Relaxed structures: SnSiGe2

One point defect at a time was put into SnSiGe2: Si vacancy; Sn-on-Si antisite; Sn interstitial. The perfect cell has 32 atoms. Its lattice was held, and the atoms relaxed.

A neutral Si vacancy in SnSiGe2 (P-4m2), 32-atom cell, relaxed in LDA (GPAW):
{"group": "I-42m", "cell": {"a": 11.529, "c": 11.568}, "sites": [["Ge", "8i", 0.1103, 0.1103, 0.0803], ["Ge", "8i", 0.1239, 0.1239, 0.6184], ["Ge", "16j", 0.1249, 0.3718, 0.3845], ["Si", "2b", 0, 0, 0.5], ["Si", "4c", 0, 0.5, 0], ["Si", "8i", 0.2497, 0.2497, 0.5025], ["Sn", "16j", 0.0063, 0.2424, 0.2395]]}

A neutral Sn-on-Si antisite in SnSiGe2 (P-4m2), 32-atom cell, relaxed in LDA (GPAW):
{"group": "I-42m", "cell": {"a": 11.529, "c": 11.568}, "sites": [["Ge", "8i", 0.1231, 0.1231, 0.6142], ["Ge", "8i", 0.1342, 0.1342, 0.121], ["Ge", "16j", 0.1244, 0.3752, 0.8883], ["Si", "2b", 0, 0, 0.5], ["Si", "4c", 0, 0.5, 0], ["Si", "8i", 0.2466, 0.2466, 0.5007], ["Sn", "2a", 0, 0, 0], ["Sn", "16j", 0.0003, 0.2527, 0.7483]]}

A neutral Sn interstitial in SnSiGe2 (P-4m2), 32-atom cell, relaxed in LDA (GPAW):
33
Lattice="8.1525 0 5.7839 0 8.1525 5.7839 -8.1525 0 5.7839" pbc="T T T"
Ge -2.064 0.045 1.568
Si -1.997 2.016 2.931
Si 2.024 1.999 2.922
Ge 0.021 2.069 4.245
Sn -3.81 4.04 5.735
Sn 0.053 0.062 5.866
Sn 3.994 0.062 5.866
Sn -0.01 4.096 5.858
Sn 4.057 4.096 5.858
Sn 0.045 8.151 5.902
Ge -6.129 2.701 6.409
Ge -2.042 0.045 7.352
Ge 2.024 4.142 7.438
Ge -1.995 4.108 7.521
Ge 6.042 4.108 7.521
Ge 2.024 0.258 7.578
Ge 2.024 8.021 7.59
Si -2.109 2.016 8.715
Si -2.121 6.21 8.704
Si 2.024 2.237 8.85
Si 2.024 6.031 8.873
Si -6.129 6.368 8.871
Ge -0.087 1.973 10.006
Ge 4.134 1.973 10.006
Ge -4.126 2.069 10.029
Ge -0.107 6.175 10.032
Ge 4.154 6.175 10.032
Ge -4.09 6.152 10.079
Sn -0.296 4.04 11.519
Sn -4.151 8.151 11.686
Sn 2.024 5.503 12.275
Si -1.984 6.21 14.488
Ge -0.016 6.152 15.863
